Crystal record: Mg2Hg4MnZnTe8 (I-42m)

Mg2Hg4MnZnTe8 was derived from CdHg2ZnTe4 (P-4m2; itself made from CdTe by substitution) by replacing Cd by Mg, then replacing 50% of the Zn by Mn in an ordered pattern.

HSE06: hybrid DFT (our DFT code), gave the structure
r2SCAN: meta-GGA DFT (our DFT code), relaxed for itself

Computing times, on virtual CPUs of a shared AMD EPYC server
Method | k-points | One run
HSE06 (our DFT code) | 5×5×5 | 6.8 min on 16 CPUs
r2SCAN (our DFT code) | 5×5×5 | 3 min on 4 CPUs
r2SCAN+rVV10 (our DFT code) | 5×5×5 | 3.7 min on 4 CPUs
HISS (our DFT code) | 3×3×3 | 6.3 min on 8 CPUs
PBEsol+DMFT (w2dynamics) | 6×6×6 | not given
One run is the wall time to compute the 16-atom cell from scratch, at fixed geometry with those k-points, plus any analysis of its bands, orbitals and charges, which differs between methods. Semilocal runs correct the energies, forces and stresses of HISS (our DFT code) for a coarse k-mesh, and a single run's time leaves them out. DMFT's k-points and times are for primitive cells, which can have fewer atoms, and one run covers its bands and all the iterations of its loop.

Spin-orbit coupling is left out of the properties listed below, though the crystal holds Hg and Te. The formation energy's elemental references include antiferromagnetic fcc Mn. The spins were started parallel, and another order may lie lower.

The crystal is tetragonal (I-42m). Its primitive cell in fractional coordinates:
a, b, c = 6.481, 6.481, 13.639 Å; α, β, γ = 103.74°, 103.74°, 90°
Mn 0.5 0 0
Zn 0 0.5 0
Mg 0.2493 0.7493 0.4986
Mg 0.7507 0.2507 0.5014
Te 0.0635 0.0608 0.6243
Te 0.5608 0.5635 0.6243
Te 0.1865 0.6865 0.8848
Te 0.6983 0.1983 0.8848
Te 0.8135 0.8017 0.1152
Te 0.3017 0.3135 0.1152
Te 0.9365 0.4365 0.3757
Te 0.4392 0.9392 0.3757
Hg 0.6227 0.6227 0.2454
Hg 0.1227 0.1227 0.2454
Hg 0.8773 0.8773 0.7546
Hg 0.3773 0.3773 0.7546

At 0 K, the machine-learned potential MACE-MPA-0 finds no imaginary vibration in a supercell of 64 atoms.

Property | Method and value
Band gap (eV) | HSE06 gives 1.08, r2SCAN gives 0.66
Formation energy (eV/atom) | HSE06 gives −0.561, r2SCAN gives −0.497
Spin moment per atom (μB) | HSE06 gives 0.31, r2SCAN gives 0.31
Volume per atom (Å³) | HSE06 gives 33.72, r2SCAN gives 33.60

PBEsol in our DFT code disagrees on the band gap, giving 0.21 eV. Local-orbital LDA in the program SIESTA disagrees on the band gap, giving 0.27 eV. Dynamical mean-field theory (PBEsol+DMFT in w2dynamics; U = 6 eV and J = 0.76 eV on Mn d; a static U of 2 eV on Te p) describes the paramagnet at 600 K. Such results depend on U and J, and a gap is typically 0.6 eV off. The paramagnet is an insulator, whose states are 6% Mn d just below the gap and 1% just above. It has a gap of about 0.8 eV and unscreened d moments of up to 4.8 μB.